Tetragonal InLiO from first principles

This crystal was modelled from InCuO (P-42m; itself made from Cu2O by substitution) by replacing Cu by Li.

Structure relaxed by PBE in a DFT program. Relaxed separately: the machine-learned potential MACE-MPA-0.

Computing times, on virtual CPUs of a shared Intel Xeon (Granite Rapids) server
Method | k-points | One run
PBE | 8×8×3 | 88 s on 1 CPU
r2SCAN | 8×8×3 | 3.4 min on 2 CPUs
MACE-MPA-0 | n/a | under 1 s on 1 CPU
One run is the wall time to compute the 12-atom cell from scratch, at fixed geometry with those k-points, plus any analysis of its bands, orbitals and charges, which differs between methods.

The cell's proportions changed by 39% as it relaxed. A machine-learned potential finds that this structure, once disturbed, distorts and gains at least 244 meV per atom. The density of states is a broadened average over interpolated bands, and can be 20% or more from the value at the Fermi level itself.

The crystal is tetragonal (P-42m). Its primitive cell in fractional coordinates:
a, b, c = 4.849, 4.849, 8.758 Å; α, β, γ = 90°, 90°, 90°
O 0.5 0.5 0.832
O 0 0 0
O 0.5 0.5 0.168
O 0 0 0.5
Li 0.7528 0.7528 0.9168
Li 0.2472 0.2472 0.9168
Li 0.2472 0.7528 0.0832
Li 0.7528 0.2472 0.0832
In 0.2776 0.7224 0.6367
In 0.7224 0.2776 0.6367
In 0.7224 0.7224 0.3633
In 0.2776 0.2776 0.3633

Property | PBE | MACE-MPA-0
Formation energy (eV/atom) | −0.942 | −1.075
Volume per atom (Å³) | 17.16 | 16.78
Density of states within 0.4 eV of E_F (states/eV per atom) | 0.30 | n/a

It has no band gap in PBE, and the states at the Fermi level are mainly In p, O p and In s.

At 0 K, MACE-MPA-0 finds it unstable, with imaginary vibration at the zone centre (down to 219i cm⁻¹).